Relaxed structures from a DFT study of interstitial Pt in ZrO2 (Pca21)

They can include metastable forms and reference structures, such as a clean host or a free molecule. Learned potentials proposed many of the starting structures, and made any amorphous part.

A periodic cell (O128PtZr64, charge +3, atomic moments summing to 0.9 μB), relaxed in r2SCAN:
193
Lattice="0 10.1442 10.1948 0 10.1442 -10.1948 -10.5722 10.1442 0" pbc="T T T"
O -1.196 10.306 -8.887
O -3.852 15.034 -8.915
O -6.489 15.408 -8.912
O -9.045 20.133 -8.856
O -1.933 13.012 -8.386
O -7.172 18.064 -8.351
Zr -0.18 8.923 -7.613
Zr -2.808 11.333 -7.619
Zr -5.439 14.026 -7.643
Zr -8.081 16.364 -7.635
O -4.058 15.031 -6.365
O -6.704 15.4 -6.359
O -1.46 10.315 -6.335
O -9.428 20.124 -6.301
O -0.727 7.928 -5.833
O -3.367 12.327 -5.802
O -5.988 13.028 -5.804
O -0.738 13.02 -5.838
O -8.649 17.416 -5.839
O -3.364 17.423 -5.842
O -5.991 18.087 -5.807
O -8.719 22.513 -5.71
Zr -2.503 8.937 -5.087
Zr -5.129 11.322 -5.086
Zr -7.759 14.022 -5.093
Zr -2.484 14.029 -5.101
Zr -10.409 16.386 -5.101
Zr -5.117 16.385 -5.096
Zr -7.778 19.083 -5.065
Zr -10.496 21.492 -5.019
O -1.208 5.26 -3.812
O -3.875 9.942 -3.81
O -6.519 10.323 -3.785
O -1.24 10.302 -3.795
O -9.147 15.026 -3.814
O -3.874 15.01 -3.815
O -6.505 15.4 -3.824
O -1.234 15.394 -3.811
O -9.15 20.105 -3.798
O -3.861 20.099 -3.805
O -6.499 20.476 -3.826
O -9.156 25.16 -3.814
O -1.92 7.944 -3.264
O -7.193 13.018 -3.257
O -1.904 12.991 -3.308
O -9.844 17.42 -3.294
O -4.568 17.4 -3.271
O -7.206 18.108 -3.273
O -1.932 18.097 -3.254
O -7.208 23.17 -3.291
O -4.564 12.32 -3.238
O -9.884 22.455 -3.21
Zr -8.156 11.314 -2.689
Zr -0.167 3.899 -2.555
Zr -2.769 11.3 -2.587
Zr -5.422 14.039 -2.589
Zr -8.098 16.431 -2.581
Zr -2.808 16.394 -2.559
Zr -2.788 6.255 -2.543
Zr -5.44 8.915 -2.547
Zr -0.137 8.966 -2.541
Zr -0.155 14.029 -2.532
Zr -5.428 19.117 -2.545
Zr -8.077 21.474 -2.54
O -1.415 5.258 -1.264
O -4.024 9.927 -1.258
O -6.877 10.32 -1.255
O -1.399 10.34 -1.255
O -4.057 15.008 -1.261
O -9.356 15.082 -1.275
O -1.407 15.428 -1.268
O -6.662 15.461 -1.301
O -9.333 20.093 -1.255
O -4.063 20.102 -1.259
O -6.694 20.48 -1.271
O -9.338 25.17 -1.271
O -3.228 12.377 -0.775
O -8.66 12.549 -0.827
O -8.66 27.525 -0.772
O -0.688 2.878 -0.732
O -3.341 7.26 -0.726
O -6.008 7.943 -0.74
O -0.676 7.958 -0.732
O -0.666 13.066 -0.692
O -8.607 17.392 -0.71
O -3.33 17.394 -0.724
O -5.966 18.114 -0.71
O -0.696 18.111 -0.701
O -8.607 22.473 -0.712
O -3.348 22.489 -0.733
O -5.981 23.177 -0.721
O -5.929 13.054 -0.623
Zr -2.483 3.886 0
Zr -5.105 6.238 -0.007
Zr -2.416 8.927 0.01
Zr -10.497 11.326 0.037
Zr -2.426 14.093 0.011
Zr -7.79 14.324 -0.032
Zr -10.421 16.426 0.018
Zr -5.079 16.434 -0.002
Zr -7.75 19.113 0.001
Zr -2.485 19.1 0.01
Zr -10.382 21.48 0.008
Zr -5.112 21.476 0.006
Zr -7.755 24.175 0.001
Zr -10.416 26.532 -0.011
Zr -7.791 8.767 0.075
Zr -4.728 11.346 0.067
Pt -7.323 11.568 0.248
O -6.229 10.227 1.205
O -1.21 5.251 1.285
O -3.67 10.007 1.325
O -1.131 10.328 1.311
O -3.84 15.04 1.291
O -9.14 15.068 1.295
O -6.496 15.4 1.284
O -1.2 15.423 1.29
O -9.102 20.109 1.288
O -3.837 20.108 1.295
O -6.48 20.48 1.288
O -9.143 25.185 1.28
O -7.315 12.955 1.732
O -4.536 7.285 1.796
O -1.883 7.924 1.81
O -1.903 13.036 1.81
O -9.84 17.416 1.83
O -4.556 17.41 1.828
O -7.204 18.103 1.84
O -1.922 18.089 1.84
O -9.833 22.483 1.845
O -4.569 22.479 1.835
O -7.21 23.183 1.839
O -9.801 27.603 1.769
O -9.9 12.332 1.855
O -4.496 12.369 1.853
Zr -2.786 6.251 2.546
Zr -0.142 14.025 2.546
Zr -5.432 19.113 2.547
Zr -0.177 3.898 2.561
Zr -5.377 8.908 2.622
Zr -0.126 8.959 2.559
Zr -2.699 11.364 2.631
Zr -5.404 14.058 2.555
Zr -8.087 16.446 2.588
Zr -2.789 16.401 2.563
Zr -8.067 21.474 2.555
Zr -8.227 11.349 2.821
O -1.424 5.257 3.835
O -6.746 10.288 3.812
O -9.348 15.022 3.838
O -4.072 15.006 3.83
O -6.689 15.391 3.818
O -1.417 15.39 3.839
O -9.334 20.095 3.831
O -4.078 20.093 3.846
O -6.696 20.473 3.846
O -9.342 25.165 3.833
O -4.063 9.977 3.851
O -1.406 10.304 3.867
O -6.07 12.963 4.265
O -0.731 12.99 4.341
O -0.707 7.942 4.388
O -3.356 12.343 4.413
O -8.637 17.394 4.396
O -3.357 17.384 4.38
O -5.997 18.084 4.369
O -8.628 22.456 4.416
Zr -2.475 8.941 5.128
Zr -5.127 11.332 5.106
Zr -2.471 14.037 5.117
Zr -7.75 14.077 5.118
Zr -10.426 16.396 5.113
Zr -5.12 16.398 5.093
Zr -7.749 19.092 5.088
Zr -10.42 21.455 5.082
O -1.215 10.335 6.406
O -3.857 15.042 6.379
O -6.504 15.397 6.366
O -9.169 20.065 6.359
O -4.575 12.342 6.908
O -1.923 13.038 6.932
O -9.867 17.398 6.939
O -4.572 17.416 6.916
O -7.208 18.089 6.92
O -9.868 22.485 6.896
Zr -2.803 11.329 7.648
Zr -8.089 16.378 7.618
Zr -0.163 8.959 7.674
Zr -5.439 14.028 7.658
O -4.058 15.03 8.927
O -6.704 15.409 8.92
O -9.414 20.204 8.939
O -1.459 10.336 8.96

A periodic cell (O128PtZr64, charge +5, atomic moments summing to 0.9 μB), relaxed in r2SCAN:
193
Lattice="0 10.1442 10.1948 0 10.1442 -10.1948 -10.5722 10.1442 0" pbc="T T T"
O -1.057 10.24 -8.863
O -3.841 15.038 -8.912
O -6.475 15.405 -8.902
O -1.898 12.958 -8.453
O -7.094 18.026 -8.338
Zr -2.805 11.338 -7.615
Zr -5.443 14.007 -7.643
Zr -8.068 16.358 -7.624
Zr -0.217 8.85 -7.513
O -4.079 15.05 -6.367
O -9.43 20.205 -6.427
O -6.767 20.372 -6.421
O -1.502 10.286 -6.318
O -6.736 15.399 -6.344
O -3.406 12.341 -5.855
O -0.783 13.001 -5.887
O -8.753 17.468 -5.947
O -3.47 17.501 -5.95
O -0.784 7.893 -5.806
O -6.021 13.021 -5.813
O -6.063 18.045 -5.786
O -8.785 22.541 -5.568
Zr -2.562 8.932 -5.061
Zr -5.15 11.319 -5.095
Zr -7.776 13.999 -5.086
Zr -2.501 14.027 -5.116
Zr -10.41 16.359 -5.082
Zr -5.138 16.354 -5.081
Zr -7.834 19.074 -5.095
Zr -10.556 21.488 -5.039
O -9.196 20.091 -3.865
O -6.551 20.465 -3.862
O -1.217 5.255 -3.813
O -3.902 9.949 -3.793
O -6.535 10.324 -3.782
O -1.267 10.283 -3.803
O -9.149 15.034 -3.816
O -3.885 15.012 -3.817
O -6.507 15.376 -3.811
O -1.256 15.387 -3.831
O -3.904 20.097 -3.842
O -9.175 25.16 -3.813
O -1.888 12.965 -3.377
O -1.928 7.941 -3.256
O -4.555 12.334 -3.293
O -7.203 12.997 -3.254
O -9.833 17.414 -3.319
O -4.576 17.408 -3.305
O -7.232 18.097 -3.308
O -1.955 18.096 -3.302
O -7.209 23.169 -3.305
O -9.925 22.412 -3.164
Zr -8.168 11.286 -2.674
Zr -0.174 3.889 -2.554
Zr -0.139 8.96 -2.574
Zr -2.769 11.307 -2.606
Zr -5.414 14.016 -2.596
Zr -0.161 14.028 -2.555
Zr -8.085 16.424 -2.57
Zr -2.821 16.417 -2.57
Zr -5.452 19.12 -2.568
Zr -8.089 21.464 -2.594
Zr -2.804 6.259 -2.54
Zr -5.454 8.937 -2.516
O -1.42 5.247 -1.273
O -6.96 10.198 -1.266
O -1.384 10.35 -1.264
O -9.35 15.039 -1.275
O -4.077 15.025 -1.266
O -6.656 15.39 -1.295
O -1.4 15.461 -1.301
O -9.315 20.079 -1.302
O -4.078 20.091 -1.277
O -6.7 20.483 -1.302
O -9.343 25.17 -1.275
O -4.019 9.944 -1.209
O -1.495 20.502 -1.22
O -3.192 12.487 -0.889
O -8.698 27.554 -0.882
O -3.358 7.258 -0.771
O -6.042 7.877 -0.775
O -0.663 7.935 -0.776
O -6.001 18.095 -0.762
O -0.743 18.097 -0.766
O -8.583 22.474 -0.754
O -3.364 22.504 -0.77
O -0.66 2.88 -0.744
O -8.578 12.464 -0.747
O -0.659 13.109 -0.721
O -8.61 17.367 -0.723
O -3.35 17.41 -0.74
O -5.994 23.184 -0.702
O -5.935 12.837 -0.616
Zr -10.345 21.535 -0.095
Zr -10.405 26.567 -0.061
Zr -2.487 3.88 -0.011
Zr -5.104 6.218 -0.012
Zr -2.373 8.867 -0.046
Zr -2.41 14.168 -0.024
Zr -7.798 14.3 -0.022
Zr -10.42 16.402 0.003
Zr -5.088 16.452 -0.012
Zr -7.76 19.114 -0.03
Zr -2.471 19.102 0.006
Zr -5.113 21.475 -0.017
Zr -7.765 24.18 0.005
Zr -7.774 8.66 0.116
Zr -10.474 11.359 0.063
Zr -4.5 11.425 0.176
Pt -7.172 11.482 0.239
O -5.913 10.161 1.135
O -8.559 10.342 1.167
O -1.21 5.238 1.27
O -3.147 10.283 1.301
O -0.969 10.314 1.313
O -9.129 15.063 1.294
O -3.836 15.061 1.287
O -6.499 15.396 1.279
O -1.173 15.482 1.281
O -9.136 20.112 1.268
O -3.809 20.129 1.287
O -6.496 20.482 1.262
O -9.146 25.268 1.278
O -7.225 12.938 1.638
O -9.651 27.853 1.562
O -4.465 7.365 1.69
O -1.877 13.088 1.715
O -9.812 22.536 1.744
O -1.844 7.906 1.752
O -9.829 17.388 1.802
O -4.559 17.43 1.806
O -7.211 18.103 1.799
O -1.914 18.065 1.837
O -4.569 22.483 1.812
O -7.223 23.191 1.841
O -9.835 12.368 1.907
O -4.425 12.432 1.954
Zr -2.789 6.258 2.523
Zr -0.141 14.043 2.496
Zr -5.447 19.125 2.529
Zr -8.094 21.481 2.531
Zr -0.19 3.901 2.556
Zr -0.11 8.877 2.601
Zr -5.409 14.102 2.559
Zr -2.806 16.406 2.567
Zr -8.079 16.453 2.58
Zr -5.364 8.831 2.72
Zr -2.587 11.6 2.867
Zr -8.112 11.558 2.968
O -1.452 5.255 3.822
O -4.073 10.065 3.799
O -9.348 15.012 3.835
O -4.094 15.017 3.849
O -6.687 15.389 3.83
O -1.417 15.369 3.84
O -9.35 20.103 3.827
O -4.108 20.087 3.848
O -6.726 20.484 3.835
O -9.369 25.161 3.833
O -1.41 10.241 3.873
O -6.269 12.848 4.119
O -0.921 12.832 4.149
O -8.677 17.418 4.347
O -6.027 18.078 4.315
O -0.765 7.889 4.36
O -3.378 17.379 4.374
O -8.709 22.491 4.358
O -3.482 12.437 4.518
Zr -2.509 8.933 5.113
Zr -5.181 11.325 5.101
Zr -7.761 14.116 5.149
Zr -10.441 16.38 5.109
Zr -5.142 16.434 5.109
Zr -7.756 19.088 5.077
Zr -10.436 21.434 5.076
Zr -2.492 14.101 5.16
O -9.182 20.067 6.346
O -1.24 10.341 6.402
O -3.876 15.051 6.393
O -6.504 15.386 6.374
O -4.624 12.318 6.919
O -1.919 13.029 6.907
O -9.874 17.41 6.889
O -4.568 17.448 6.896
O -7.185 18.066 6.859
O -9.86 22.504 6.859
Zr -2.824 11.318 7.635
Zr -8.091 16.385 7.6
Zr -0.18 8.964 7.667
Zr -5.448 14.009 7.683
O -4.063 15.026 8.929
O -6.724 15.395 8.924
O -9.495 20.231 8.932

A periodic cell (O64PtZr32, charge -4), relaxed in r2SCAN:
97
Lattice="10.5722 0 0 5.2861 -10.1442 0 5.2861 0 -10.1948" pbc="T T T"
Zr 16.13 -8.898 -10.178
Zr 10.968 -8.914 -10.073
Zr 8.085 -1.09 -10.142
Pt 13.673 -8.374 -9.503
O 9.678 -0.189 -9.123
O 19.978 -9.955 -8.96
O 11.944 -5.311 -8.989
O 17.241 -5.285 -8.994
O 14.561 -4.923 -8.989
O 9.32 -4.842 -8.959
O 12.144 -0.17 -8.926
O 6.622 -0.437 -8.784
O 5.932 -2.984 -8.352
O 11.309 -2.93 -8.416
O 13.923 -2.228 -8.372
O 16.607 -8.004 -8.286
O 8.583 -7.171 -8.321
O 8.634 -2.26 -8.332
O 11.087 -8.033 -8.106
Zr 18.425 -8.957 -7.687
Zr 15.48 -6.387 -7.665
Zr 10.389 -6.192 -7.677
Zr 13.061 -3.973 -7.683
Zr 7.708 -3.935 -7.698
Zr 10.474 -1.272 -7.656
Zr 5.106 -1.21 -7.652
Zr 12.874 -8.784 -7.279
O 13.477 -6.783 -7.188
O 14.426 -9.978 -6.457
O 9.156 -9.972 -6.384
O 6.5 -5.315 -6.422
O 11.733 -5.175 -6.379
O 9.136 -4.87 -6.422
O 14.513 -4.724 -6.355
O 11.837 -0.243 -6.419
O 6.438 -0.169 -6.251
O 12.49 -2.871 -5.878
O 7.309 -8.033 -5.842
O 9.934 -7.204 -5.82
O 7.231 -2.902 -5.83
O 4.605 -2.186 -5.783
O 9.859 -2.181 -5.803
O 15.299 -7.237 -5.689
O 12.539 -8.083 -5.286
Zr 16.057 -9.021 -5.198
Zr 8.075 -6.267 -5.193
Zr 13.469 -6.239 -5.119
Zr 5.466 -3.941 -5.115
Zr 10.727 -3.866 -5.101
Zr 8.065 -1.177 -5.129
Zr 13.404 -1.23 -5.145
Zr 10.646 -8.914 -4.981
O 9.336 -10.025 -3.856
O 14.641 -9.969 -3.897
O 12.03 -5.262 -3.865
O 9.325 -4.875 -3.902
O 12.001 -0.247 -3.858
O 6.759 -5.308 -3.84
O 14.697 -4.931 -3.823
O 6.697 -0.247 -3.782
O 16.539 -8.051 -3.475
O 8.726 -7.35 -3.482
O 6.008 -2.882 -3.308
O 11.279 -2.897 -3.274
O 3.356 -2.233 -3.325
O 8.656 -2.162 -3.3
O 11.225 -8.038 -3.109
O 13.977 -7.245 -3.122
Zr 7.755 -8.953 -2.638
Zr 13.07 -8.971 -2.6
Zr 10.422 -6.226 -2.641
Zr 13.099 -3.91 -2.554
Zr 7.752 -3.841 -2.625
Zr 10.428 -1.152 -2.561
Zr 5.126 -1.173 -2.548
Zr 5.258 -6.433 -2.447
O 14.441 -9.964 -1.354
O 9.17 -9.94 -1.39
O 6.954 -7.484 -1.406
O 9.219 -4.768 -1.402
O 11.827 -5.265 -1.331
O 6.463 -5.058 -1.35
O 3.874 -4.91 -1.288
O 6.527 -0.215 -1.269
O 1.241 -0.145 -1.294
O 9.908 -7.162 -0.933
O 4.533 -2.231 -0.822
O 12.588 -7.964 -0.7
O 1.933 -2.881 -0.74
O 7.247 -2.841 -0.74
O 9.911 -2.16 -0.732
O 4.637 -7.222 -0.532
Zr 8.075 -6.098 -0.18
Zr 5.408 -3.846 -0.054
Zr 13.383 -6.238 -0.026
Zr 10.771 -3.891 -0.041
Zr 8.139 -1.146 -0.043

A periodic cell (O64PtZr32, charge +5, net moment 1 μB), relaxed in HSE06:
97
Lattice="10.5722 0 0 5.2861 -10.1442 0 5.2861 0 -10.1948" pbc="T T T"
Zr 18.728 -6.178 -10.187
Zr 8.02 -1.458 -10.128
Zr 13.498 -1.265 -10.137
Zr 16.606 -8.913 -10.039
Pt 13.917 -8.782 -9.958
O 12.571 -9.911 -9.041
O 17.816 -10.083 -8.863
O 20.397 -10.141 -8.856
O 15.151 -9.983 -8.947
O 12.003 -5.181 -8.865
O 17.338 -5.128 -8.881
O 14.681 -4.96 -8.906
O 9.384 -4.833 -8.889
O 6.259 -2.586 -8.685
O 13.745 -7.377 -8.564
O 8.838 -7.347 -8.538
O 11.432 -2.732 -8.514
O 11.334 -7.842 -8.356
O 14.093 -2.337 -8.429
O 8.778 -2.227 -8.416
O 16.795 -7.756 -8.344
Zr 15.751 -6.204 -7.605
Zr 10.338 -6.128 -7.59
Zr 7.786 -3.831 -7.623
Zr 13.052 -3.844 -7.579
Zr 5.166 -1.359 -7.471
Zr 10.487 -1.272 -7.521
Zr 18.515 -8.776 -7.372
Zr 13.11 -8.81 -7.175
O 6.442 -0.06 -6.401
O 11.732 -0.09 -6.357
O 9.101 -10.083 -6.271
O 14.384 -10.099 -6.315
O 6.441 -5.22 -6.333
O 11.728 -5.221 -6.316
O 14.397 -4.957 -6.349
O 9.067 -4.938 -6.333
O 14.827 -7.512 -6.153
O 9.611 -7.457 -6.038
O 6.982 -2.728 -6.031
O 12.341 -2.792 -5.947
O 4.401 -2.346 -5.851
O 9.718 -2.325 -5.909
O 17.61 -7.854 -5.754
O 12.269 -7.834 -5.678
Zr 15.935 -8.973 -5.085
Zr 8.028 -1.261 -5.052
Zr 10.607 -8.98 -5.012
Zr 8.056 -6.25 -5.005
Zr 13.35 -6.216 -5.034
Zr 5.404 -3.905 -5.034
Zr 10.678 -3.89 -5.037
Zr 13.305 -1.256 -5.043
O 14.601 -10.009 -3.798
O 11.971 -5.288 -3.778
O 6.705 -5.228 -3.784
O 9.366 -4.968 -3.794
O 14.622 -4.929 -3.813
O 6.664 -0.2 -3.838
O 11.931 -0.198 -3.846
O 9.296 -10.013 -3.736
O 13.999 -7.343 -3.406
O 11.329 -2.844 -3.373
O 8.68 -2.28 -3.387
O 5.996 -7.941 -3.303
O 8.687 -7.349 -3.322
O 6.043 -2.829 -3.335
O 3.39 -2.264 -3.325
O 11.264 -7.985 -3.244
Zr 7.688 -9.014 -2.668
Zr 13.07 -9 -2.603
Zr 13.045 -3.916 -2.579
Zr 5.106 -6.275 -2.53
Zr 10.436 -6.306 -2.531
Zr 7.774 -3.866 -2.537
Zr 5.131 -1.213 -2.511
Zr 10.402 -1.202 -2.541
O 6.495 -5.215 -1.253
O 3.857 -4.886 -1.273
O 9.168 -4.918 -1.282
O 1.117 -0.134 -1.277
O 8.912 -10.063 -1.238
O 14.402 -9.967 -1.221
O 11.755 -5.291 -1.232
O 6.534 -0.202 -1.244
O 12.646 -7.818 -0.891
O 12.431 -2.915 -0.891
O 7.249 -7.824 -0.783
O 4.631 -7.249 -0.779
O 7.218 -2.864 -0.778
O 9.836 -2.275 -0.845
O 4.51 -2.233 -0.786
O 9.863 -7.437 -0.599
Zr 5.384 -8.981 -0.037
Zr 8.029 -5.994 -0.012
Zr 10.75 -3.895 -0.018
Zr 5.465 -3.82 -0.003

A periodic cell (O64PtZr32, charge +4), relaxed in HSE06:
97
Lattice="10.5722 0 0 5.2861 -10.1442 0 5.2861 0 -10.1948" pbc="T T T"
Zr 18.74 -6.167 -10.188
Zr 13.329 -6.001 -10.187
Zr 10.76 -3.83 -10.181
Zr 10.713 -8.93 -10.131
Zr 8.04 -1.468 -10.116
Zr 13.528 -1.25 -10.126
Zr 16.644 -8.903 -10.023
Pt 13.964 -8.79 -9.978
O 12.607 -9.915 -9.056
O 15.182 -10.056 -9.034
O 17.848 -10.074 -8.852
O 12.037 -5.165 -8.87
O 17.344 -5.148 -8.881
O 9.418 -4.879 -8.888
O 14.697 -4.941 -8.905
O 15.133 -0.086 -8.908
O 6.265 -2.605 -8.679
O 13.926 -7.369 -8.577
O 8.755 -7.343 -8.54
O 11.429 -2.729 -8.494
O 8.785 -2.263 -8.413
O 14.093 -2.35 -8.41
O 11.351 -7.87 -8.332
O 16.753 -7.795 -8.297
Zr 10.386 -6.268 -7.625
Zr 15.736 -6.215 -7.612
Zr 7.808 -3.874 -7.61
Zr 13.046 -3.852 -7.577
Zr 5.172 -1.379 -7.467
Zr 10.473 -1.257 -7.532
Zr 18.499 -8.749 -7.339
Zr 13.029 -8.722 -7.242
O 14.356 -10.059 -6.385
O 6.436 -0.065 -6.405
O 11.72 -0.091 -6.354
O 9.092 -10.094 -6.288
O 6.449 -5.223 -6.329
O 11.727 -5.238 -6.328
O 9.078 -4.942 -6.321
O 14.404 -4.942 -6.348
O 14.807 -7.476 -6.118
O 9.569 -7.481 -6.032
O 6.991 -2.734 -6.031
O 12.349 -2.807 -5.925
O 9.725 -2.299 -5.9
O 4.41 -2.336 -5.821
O 12.239 -7.816 -5.672
O 17.584 -7.844 -5.731
Zr 15.906 -8.963 -5.105
Zr 10.67 -3.901 -5.055
Zr 8.026 -1.225 -5.098
Zr 10.599 -8.997 -5.019
Zr 8.054 -6.235 -5.003
Zr 13.348 -6.203 -5.031
Zr 5.412 -3.908 -5.03
Zr 13.295 -1.25 -5.041
O 14.582 -9.992 -3.829
O 11.956 -5.282 -3.784
O 6.702 -5.217 -3.776
O 9.36 -4.958 -3.788
O 14.614 -4.92 -3.813
O 6.65 -0.207 -3.846
O 11.91 -0.196 -3.847
O 9.279 -10.005 -3.746
O 13.979 -7.324 -3.385
O 11.305 -2.845 -3.367
O 8.649 -2.251 -3.391
O 5.971 -7.934 -3.305
O 8.672 -7.337 -3.317
O 6.018 -2.835 -3.312
O 3.37 -2.25 -3.313
O 11.252 -7.992 -3.249
Zr 7.66 -9.007 -2.668
Zr 13.065 -9.001 -2.604
Zr 13.028 -3.908 -2.587
Zr 5.106 -6.266 -2.519
Zr 10.429 -6.316 -2.534
Zr 7.775 -3.842 -2.527
Zr 5.118 -1.205 -2.507
Zr 10.39 -1.177 -2.537
O 8.877 -10.084 -1.261
O 3.857 -4.87 -1.28
O 9.168 -4.926 -1.277
O 1.086 -0.09 -1.272
O 14.384 -9.97 -1.237
O 11.757 -5.289 -1.236
O 6.499 -5.213 -1.245
O 6.521 -0.191 -1.247
O 12.664 -7.813 -0.893
O 12.436 -2.912 -0.89
O 9.841 -2.286 -0.856
O 7.289 -7.813 -0.787
O 4.653 -7.232 -0.754
O 7.23 -2.86 -0.761
O 4.521 -2.24 -0.781
O 9.909 -7.463 -0.636
Zr 10.757 -3.895 -0.019

A periodic cell (O64PtZr32, charge +3, net moment 1 μB), relaxed in HSE06:
97
Lattice="10.5722 0 0 5.2861 -10.1442 0 5.2861 0 -10.1948" pbc="T T T"
Zr 10.648 -8.957 -10.157
Zr 18.71 -6.196 -10.19
Zr 13.429 -1.249 -10.178
Zr 16.453 -8.917 -10.105
Zr 8.042 -1.407 -10.12
Pt 13.835 -8.782 -9.965
O 14.969 -10.084 -9.039
O 20.076 -10.034 -8.865
O 12.008 -5.203 -8.903
O 17.301 -5.231 -8.912
O 9.377 -4.892 -8.911
O 14.649 -4.93 -8.916
O 6.899 -0.105 -8.886
O 12.26 -0.088 -8.88
O 13.842 -7.384 -8.506
O 6.088 -2.805 -8.489
O 11.259 -7.927 -8.352
O 8.672 -7.293 -8.436
O 11.338 -2.815 -8.436
O 8.694 -2.265 -8.389
O 13.986 -2.263 -8.393
O 16.659 -7.903 -8.33
Zr 10.38 -6.264 -7.625
Zr 15.717 -6.252 -7.638
Zr 7.765 -3.915 -7.623
Zr 13.041 -3.866 -7.604
Zr 5.127 -1.26 -7.594
Zr 10.446 -1.235 -7.585
Zr 18.44 -8.914 -7.52
Zr 12.889 -8.901 -7.366
O 14.352 -10.022 -6.398
O 6.459 -5.271 -6.369
O 11.756 -5.259 -6.356
O 9.103 -4.925 -6.351
O 14.414 -4.921 -6.377
O 11.737 -0.163 -6.367
O 9.099 -10.026 -6.291
O 6.404 -0.15 -6.313
O 15.01 -7.356 -5.973
O 9.76 -7.341 -5.882
O 7.147 -2.863 -5.881
O 12.436 -2.872 -5.863
O 4.513 -2.263 -5.859
O 9.81 -2.239 -5.85
O 7.155 -7.95 -5.776
O 12.368 -7.911 -5.706
Zr 15.953 -8.969 -5.133
Zr 8.068 -6.272 -5.063
Zr 13.368 -6.227 -5.073
Zr 5.419 -3.906 -5.093
Zr 10.693 -3.907 -5.08
Zr 8.05 -1.227 -5.078
Zr 13.338 -1.246 -5.071
Zr 10.623 -8.968 -4.993
O 9.299 -10.005 -3.751
O 14.613 -9.978 -3.832
O 11.964 -5.282 -3.814
O 6.691 -5.246 -3.816
O 9.338 -4.928 -3.815
O 14.617 -4.914 -3.833
O 6.679 -0.201 -3.81
O 11.94 -0.218 -3.85
O 5.969 -7.941 -3.336
O 8.658 -7.32 -3.299
O 13.944 -7.292 -3.331
O 5.995 -2.858 -3.312
O 11.279 -2.88 -3.309
O 3.359 -2.245 -3.309
O 8.636 -2.215 -3.314
O 11.259 -7.982 -3.218
Zr 7.656 -8.994 -2.677
Zr 13.073 -8.992 -2.599
Zr 5.102 -6.265 -2.551
Zr 10.412 -6.279 -2.559
Zr 7.747 -3.869 -2.577
Zr 13.026 -3.917 -2.587
Zr 5.115 -1.232 -2.526
Zr 10.393 -1.19 -2.539
O 8.889 -10.037 -1.264
O 11.77 -5.285 -1.268
O 6.494 -5.219 -1.274
O 3.856 -4.883 -1.286
O 9.154 -4.866 -1.293
O 6.5 -0.205 -1.256
O 1.089 -0.085 -1.277
O 14.376 -9.977 -1.248
O 12.631 -7.892 -0.804
O 7.215 -7.789 -0.815
O 4.616 -7.255 -0.752
O 7.211 -2.884 -0.759
O 12.46 -2.921 -0.809
O 4.535 -2.225 -0.766
O 9.868 -2.224 -0.759
O 9.912 -7.282 -0.644
Zr 8.046 -6.016 -0.021
Zr 5.443 -3.862 0.001
Zr 10.737 -3.91 -0.013

A periodic cell (O64PtZr32, charge +2), relaxed in HSE06:
97
Lattice="10.5722 0 0 5.2861 -10.1442 0 5.2861 0 -10.1948" pbc="T T T"
Zr 10.638 -8.971 -10.157
Zr 13.398 -1.221 -10.183
Zr 16.392 -8.866 -10.138
Zr 8.019 -1.342 -10.095
Pt 13.802 -8.767 -9.957
O 14.915 -10.097 -9.02
O 19.978 -9.994 -8.88
O 17.303 -5.261 -8.927
O 12.011 -5.223 -8.923
O 9.378 -4.892 -8.919
O 14.643 -4.933 -8.915
O 12.178 -0.113 -8.886
O 6.672 -0.312 -8.785
O 13.825 -7.396 -8.483
O 11.238 -7.971 -8.366
O 8.659 -7.279 -8.417
O 6.014 -2.918 -8.394
O 11.314 -2.844 -8.422
O 8.662 -2.255 -8.362
O 13.951 -2.248 -8.393
O 16.64 -7.916 -8.335
Zr 18.42 -8.942 -7.559
Zr 10.386 -6.269 -7.635
Zr 15.714 -6.254 -7.64
Zr 7.755 -3.925 -7.624
Zr 13.036 -3.882 -7.619
Zr 5.102 -1.25 -7.623
Zr 10.444 -1.233 -7.596
Zr 12.845 -9.005 -7.436
O 14.356 -10.022 -6.399
O 6.47 -5.283 -6.377
O 11.759 -5.262 -6.37
O 9.118 -4.933 -6.362
O 14.41 -4.93 -6.385
O 11.743 -0.173 -6.367
O 9.102 -10.026 -6.31
O 6.398 -0.187 -6.27
O 9.797 -7.329 -5.872
O 15.065 -7.327 -5.935
O 12.453 -2.881 -5.858
O 7.185 -7.967 -5.779
O 12.406 -7.933 -5.762
O 7.184 -2.895 -5.837
O 4.523 -2.264 -5.834
O 9.83 -2.23 -5.834
Zr 15.968 -8.97 -5.134
Zr 8.086 -6.279 -5.072
Zr 13.369 -6.25 -5.088
Zr 5.427 -3.909 -5.104
Zr 10.703 -3.91 -5.082
Zr 8.062 -1.227 -5.071
Zr 13.354 -1.245 -5.075
Zr 10.652 -8.965 -4.997
O 9.32 -10.001 -3.757
O 14.631 -9.978 -3.833
O 6.697 -5.254 -3.827
O 11.992 -5.261 -3.832
O 9.339 -4.914 -3.821
O 14.629 -4.911 -3.838
O 6.7 -0.2 -3.792
O 11.955 -0.217 -3.842
O 5.973 -7.94 -3.335
O 8.671 -7.314 -3.304
O 13.949 -7.289 -3.331
O 5.991 -2.863 -3.306
O 11.281 -2.878 -3.297
O 3.359 -2.228 -3.295
O 8.643 -2.199 -3.286
O 11.29 -7.966 -3.242
Zr 7.673 -8.98 -2.68
Zr 13.081 -8.989 -2.597
Zr 5.113 -6.258 -2.561
Zr 7.748 -3.869 -2.589
Zr 13.037 -3.908 -2.577
Zr 10.434 -6.266 -2.537
Zr 5.115 -1.236 -2.515
Zr 10.403 -1.193 -2.529
O 8.908 -10.017 -1.267
O 14.382 -9.979 -1.262
O 6.509 -5.212 -1.294
O 11.825 -5.229 -1.288
O 3.88 -4.877 -1.29
O 9.161 -4.803 -1.298
O 6.488 -0.177 -1.258
O 1.109 -0.083 -1.26
O 7.204 -7.763 -0.851
O 12.646 -7.896 -0.793
O 4.621 -7.258 -0.753
O 7.199 -2.862 -0.765
O 12.463 -2.883 -0.78
O 10.02 -7.126 -0.705
O 4.532 -2.216 -0.75
O 9.878 -2.193 -0.716
Zr 13.433 -6.193 -0.003
Zr 8.088 -6.029 -0.049
Zr 5.448 -3.864 -0.012
Zr 10.746 -3.899 -0.004
